Relaxed structures: W3Se4STe

Hydrostatic pressure was applied to W3Se4STe. The atoms and the lattice relaxed at each pressure.

W3Se4STe (Cm), relaxed in optPBE-vdW (VASP):
{"group": "Cm", "cell": {"a": 13.755, "b": 3.361, "c": 10.544, "beta": 124.88}, "sites": [["S", "2a", 0.3437, 0, 0.9061], ["Se", "2a", 0.1609, 0.5, 0.5791], ["Se", "2a", 0.223, 0, 0.2084], ["Se", "2a", 0.3836, 0.5, 0.5323], ["Se", "2a", 0.491, 0.5, 0.2375], ["Te", "2a", 0.0749, 0.5, 0.8679], ["W", "2a", 0.0538, 0.5, 0.1119], ["W", "2a", 0.216, 0, 0.4454], ["W", "2a", 0.3877, 0.5, 0.7778]]}

W3Se4STe (Cm), relaxed in LDA (SIESTA):
{"group": "Cm", "cell": {"a": 13.078, "b": 3.29, "c": 10.153, "beta": 123.63}, "sites": [["S", "2a", 0.3399, 0, 0.9083], ["Se", "2a", 0.1553, 0.5, 0.5813], ["Se", "2a", 0.2281, 0, 0.2056], ["Se", "2a", 0.3887, 0.5, 0.5298], ["Se", "2a", 0.485, 0.5, 0.2399], ["Te", "2a", 0.0811, 0.5, 0.8661], ["W", "2a", 0.0533, 0.5, 0.1118], ["W", "2a", 0.2156, 0, 0.4451], ["W", "2a", 0.3877, 0.5, 0.7785]]}

W3Se4STe (Cm), at 1 GPa, relaxed in r2SCAN+D3(BJ) (VASP):
{"group": "Cm", "cell": {"a": 13.137, "b": 3.309, "c": 10.193, "beta": 123.43}, "sites": [["S", "2a", 0.1592, 0.5, 0.0912], ["Se", "2a", 0.0118, 0, 0.759], ["Se", "2a", 0.1132, 0, 0.4702], ["Se", "2a", 0.2743, 0.5, 0.7948], ["Se", "2a", 0.3422, 0, 0.419], ["Te", "2a", 0.4219, 0, 0.1346], ["W", "2a", 0.1126, 0, 0.2224], ["W", "2a", 0.2838, 0.5, 0.5549], ["W", "2a", 0.4463, 0, 0.8875]]}

W3Se4STe (Cm), at 1 GPa, relaxed in rev-vdW-DF2 (VASP):
{"group": "Cm", "cell": {"a": 13.131, "b": 3.313, "c": 10.196, "beta": 123.39}, "sites": [["S", "2a", 0.1605, 0.5, 0.091], ["Se", "2a", 0.0134, 0, 0.7588], ["Se", "2a", 0.1116, 0, 0.4705], ["Se", "2a", 0.2728, 0.5, 0.7952], ["Se", "2a", 0.3437, 0, 0.4188], ["Te", "2a", 0.4204, 0, 0.1348], ["W", "2a", 0.1127, 0, 0.2223], ["W", "2a", 0.2838, 0.5, 0.5549], ["W", "2a", 0.4464, 0, 0.8875]]}

W3Se4STe (Cm), at 1 GPa, relaxed in optPBE-vdW (VASP):
{"group": "Cm", "cell": {"a": 13.453, "b": 3.35, "c": 10.395, "beta": 124.03}, "sites": [["S", "2a", 0.1583, 0.5, 0.0924], ["Se", "2a", 0.0112, 0, 0.7606], ["Se", "2a", 0.1141, 0, 0.4691], ["Se", "2a", 0.2749, 0.5, 0.7934], ["Se", "2a", 0.3414, 0, 0.4198], ["Te", "2a", 0.4228, 0, 0.1335], ["W", "2a", 0.1124, 0, 0.2223], ["W", "2a", 0.284, 0.5, 0.5547], ["W", "2a", 0.4463, 0, 0.8878]]}

W3Se4STe (Cm), at 1 GPa, relaxed in LDA (SIESTA):
{"group": "Cm", "cell": {"a": 12.906, "b": 3.282, "c": 10.073, "beta": 123.22}, "sites": [["S", "2a", 0.3385, 0, 0.9089], ["Se", "2a", 0.1537, 0.5, 0.5814], ["Se", "2a", 0.2295, 0, 0.2048], ["Se", "2a", 0.3904, 0.5, 0.5293], ["Se", "2a", 0.4834, 0.5, 0.2407], ["Te", "2a", 0.0827, 0.5, 0.8657], ["W", "2a", 0.0532, 0.5, 0.1121], ["W", "2a", 0.2157, 0, 0.4449], ["W", "2a", 0.3876, 0.5, 0.7785]]}

W3Se4STe (Cm), at 2 GPa, relaxed in r2SCAN+D3(BJ) (VASP):
{"group": "Cm", "cell": {"a": 12.978, "b": 3.3, "c": 10.111, "beta": 123.01}, "sites": [["S", "2a", 0.1604, 0.5, 0.0904], ["Se", "2a", 0.0131, 0, 0.758], ["Se", "2a", 0.1118, 0, 0.471], ["Se", "2a", 0.2731, 0.5, 0.7959], ["Se", "2a", 0.3435, 0, 0.4186], ["Te", "2a", 0.4206, 0, 0.1352], ["W", "2a", 0.1127, 0, 0.2224], ["W", "2a", 0.2838, 0.5, 0.555], ["W", "2a", 0.4464, 0, 0.8873]]}

W3Se4STe (Cm), at 2 GPa, relaxed in rev-vdW-DF2 (VASP):
{"group": "Cm", "cell": {"a": 12.972, "b": 3.304, "c": 10.112, "beta": 122.97}, "sites": [["S", "2a", 0.3382, 0, 0.9099], ["Se", "2a", 0.1549, 0.5, 0.5816], ["Se", "2a", 0.2284, 0, 0.2037], ["Se", "2a", 0.3899, 0.5, 0.5288], ["Se", "2a", 0.4853, 0.5, 0.2424], ["Te", "2a", 0.0809, 0.5, 0.8645], ["W", "2a", 0.0535, 0.5, 0.1127], ["W", "2a", 0.2163, 0, 0.445], ["W", "2a", 0.3872, 0.5, 0.7777]]}

W3Se4STe (Cm), at 2 GPa, relaxed in optPBE-vdW (VASP):
{"group": "Cm", "cell": {"a": 13.246, "b": 3.34, "c": 10.29, "beta": 123.48}, "sites": [["S", "2a", 0.1598, 0.5, 0.0914], ["Se", "2a", 0.0128, 0, 0.7593], ["Se", "2a", 0.1123, 0, 0.47], ["Se", "2a", 0.2734, 0.5, 0.7946], ["Se", "2a", 0.3431, 0, 0.4192], ["Te", "2a", 0.4211, 0, 0.1343], ["W", "2a", 0.1126, 0, 0.2223], ["W", "2a", 0.2839, 0.5, 0.5549], ["W", "2a", 0.4464, 0, 0.8876]]}

W3Se4STe (Cm), at 2 GPa, relaxed in LDA (SIESTA):
{"group": "Cm", "cell": {"a": 12.776, "b": 3.273, "c": 10.009, "beta": 122.93}, "sites": [["S", "2a", 0.1627, 0.5, 0.0907], ["Se", "2a", 0.0178, 0, 0.7586], ["Se", "2a", 0.1083, 0, 0.4712], ["Se", "2a", 0.2694, 0.5, 0.7959], ["Se", "2a", 0.3476, 0, 0.4185], ["Te", "2a", 0.4161, 0, 0.1344], ["W", "2a", 0.1125, 0, 0.2216], ["W", "2a", 0.2842, 0.5, 0.5552], ["W", "2a", 0.4468, 0, 0.8877]]}

W3Se4STe (Cm), at 4 GPa, relaxed in r2SCAN+D3(BJ) (VASP):
{"group": "Cm", "cell": {"a": 12.741, "b": 3.283, "c": 9.982, "beta": 122.4}, "sites": [["S", "2a", 0.1623, 0.5, 0.089], ["Se", "2a", 0.015, 0, 0.7563], ["Se", "2a", 0.1095, 0, 0.472], ["Se", "2a", 0.2713, 0.5, 0.7976], ["Se", "2a", 0.3455, 0, 0.418], ["Te", "2a", 0.4187, 0, 0.1361], ["W", "2a", 0.1129, 0, 0.2224], ["W", "2a", 0.2836, 0.5, 0.5552], ["W", "2a", 0.4465, 0, 0.887]]}

W3Se4STe (Cm), at 4 GPa, relaxed in rev-vdW-DF2 (VASP):
{"group": "Cm", "cell": {"a": 12.736, "b": 3.286, "c": 9.984, "beta": 122.38}, "sites": [["S", "2a", 0.3363, 0, 0.9112], ["Se", "2a", 0.1528, 0.5, 0.5821], ["Se", "2a", 0.2303, 0, 0.202], ["Se", "2a", 0.3922, 0.5, 0.5278], ["Se", "2a", 0.4833, 0.5, 0.2441], ["Te", "2a", 0.0828, 0.5, 0.8637], ["W", "2a", 0.0534, 0.5, 0.1131], ["W", "2a", 0.2165, 0, 0.4447], ["W", "2a", 0.387, 0.5, 0.7777]]}

W3Se4STe (Cm), at 4 GPa, relaxed in optPBE-vdW (VASP):
{"group": "Cm", "cell": {"a": 12.955, "b": 3.321, "c": 10.134, "beta": 122.72}, "sites": [["S", "2a", 0.162, 0.5, 0.0898], ["Se", "2a", 0.0151, 0, 0.7573], ["Se", "2a", 0.1097, 0, 0.4714], ["Se", "2a", 0.2712, 0.5, 0.7966], ["Se", "2a", 0.3455, 0, 0.4184], ["Te", "2a", 0.4188, 0, 0.1355], ["W", "2a", 0.1128, 0, 0.2223], ["W", "2a", 0.2837, 0.5, 0.5551], ["W", "2a", 0.4465, 0, 0.8872]]}

W3Se4STe (Cm), at 4 GPa, relaxed in LDA (SIESTA):
{"group": "Cm", "cell": {"a": 12.584, "b": 3.257, "c": 9.903, "beta": 122.49}, "sites": [["S", "2a", 0.1643, 0.5, 0.0897], ["Se", "2a", 0.0195, 0, 0.7572], ["Se", "2a", 0.1063, 0, 0.4719], ["Se", "2a", 0.2678, 0.5, 0.7973], ["Se", "2a", 0.3494, 0, 0.4183], ["Te", "2a", 0.4145, 0, 0.135], ["W", "2a", 0.1127, 0, 0.2216], ["W", "2a", 0.284, 0.5, 0.5554], ["W", "2a", 0.4469, 0, 0.8873]]}
